Computed properties of BaSrZnTeO6 (Cm)

This crystal was modelled from Sr2ZnTeO6 (C2/m) by replacing 50% of the Sr by Ba in an ordered pattern.

The geometry is from r2SCAN (500 eV cutoff) under symmetry constraints. Single-point runs followed with the hybrid HSE06. Values from PBEsol follow a separate relaxation.

Computing times, on virtual CPUs of a shared AMD EPYC server
Method | k-points | One run
r2SCAN | 6×6×6 | 2.4 min on 1 CPU
PBEsol | 6×6×6 | 86 s on 1 CPU
r2SCAN+D4 | 6×6×6 | 52 s on 1 CPU
HSE06 | 3×3×3 | 48 s on 1 CPU
HISS | 3×3×3 | 51 s on 1 CPU
One run is the wall time to compute the 10-atom cell from scratch, at fixed geometry with those k-points, plus any analysis of its bands, orbitals and charges, which differs between methods.

Spin-orbit coupling is left out of the properties listed below, though the crystal holds Te. A static permittivity above about 25 can be sensitive to the pseudopotential for Ba. Programs then differ by 10 to 40%, and two that agree can share an error.

The crystal is monoclinic (Cm). Its primitive cell in extended XYZ format, in Å:
10
Lattice="4.9279 -2.848 0.0256 4.9279 2.848 0.0256 -3.3266 0 4.6373" pbc="T T T"
O 1.76 0 1.135
O 4.726 0 3.61
O 4.153 -1.345 1.279
O 2.4 1.384 3.378
O 2.4 -1.384 3.378
O 4.153 1.345 1.279
Zn 9.854 0 0.052
Ba -0.031 0 3.492
Sr 6.557 0 1.202
Te 3.265 0 2.344

Zn has 6 O at 2.10 to 2.11 Å; Te has 6 O at 1.93 Å.

Property | r2SCAN | HSE06 | PBEsol
Band gap (eV) | 1.91 | 2.96 | 1.32
Formation energy (eV/atom) | −2.208 | n/a | −2.065
Volume per atom (Å³) | 13.07 | n/a | 12.96
Mean static permittivity | n/a | n/a | 25.2
Harmonic-mean electron mass (m_e) | 0.276 | n/a | 0.311
Long-wavelength refractive index | 2.02 | n/a | 2.17

In r2SCAN the gap is direct; the valence edge is mainly O p; the conduction edge is mainly Zn s, Te s and O p. The hybrid HISS in a DFT program disagrees on the band gap, giving 3.97 eV.

At 0 K, r2SCAN finds a vibration that is very soft or unstable.